Relaxed structures: LaRh3Ga2

Biaxial strain was applied to LaRh3Ga2 in the (0001) plane. Positive strain is tensile. Indices refer to the conventional cell of the ordered crystal (P6/mmm). The atoms and the rest of the lattice relaxed, so that the only stress is the imposed one.

LaRh3Ga2 (P6/mmm), relaxed in PBEsol (VASP):
{"group": "P6/mmm", "cell": {"a": 5.572, "c": 3.821}, "sites": [["Ga", "2c", "1/3", "2/3", 0], ["La", "1a", 0, 0, 0], ["Rh", "3g", 0, 0.5, 0.5]]}

LaRh3Ga2 (P6/mmm), -2% biaxial strain in the (0001) plane, relaxed in PBEsol (VASP):
{"group": "P6/mmm", "cell": {"a": 5.461, "c": 3.886}, "sites": [["Ga", "2c", "1/3", "2/3", 0], ["La", "1a", 0, 0, 0], ["Rh", "3g", 0, 0.5, 0.5]]}

LaRh3Ga2 (P6/mmm), -1% biaxial strain in the (0001) plane, relaxed in PBEsol (VASP):
{"group": "P6/mmm", "cell": {"a": 5.517, "c": 3.854}, "sites": [["Ga", "2c", "1/3", "2/3", 0], ["La", "1a", 0, 0, 0], ["Rh", "3g", 0, 0.5, 0.5]]}

LaRh3Ga2 (P6/mmm), +1% biaxial strain in the (0001) plane, relaxed in PBEsol (VASP):
{"group": "P6/mmm", "cell": {"a": 5.628, "c": 3.785}, "sites": [["Ga", "2c", "1/3", "2/3", 0], ["La", "1a", 0, 0, 0], ["Rh", "3g", 0, 0.5, 0.5]]}

LaRh3Ga2 (P6/mmm), +2% biaxial strain in the (0001) plane, relaxed in PBEsol (VASP):
{"group": "P6/mmm", "cell": {"a": 5.684, "c": 3.749}, "sites": [["Ga", "2c", "1/3", "2/3", 0], ["La", "1a", 0, 0, 0], ["Rh", "3g", 0, 0.5, 0.5]]}

LaRh3Ga2 (P6/mmm), +2% biaxial strain in the (0001) plane, other dimensions held, relaxed in PBEsol (VASP):
{"group": "P6/mmm", "cell": {"a": 5.684, "c": 3.821}, "sites": [["Ga", "2c", "1/3", "2/3", 0], ["La", "1a", 0, 0, 0], ["Rh", "3g", 0, 0.5, 0.5]]}
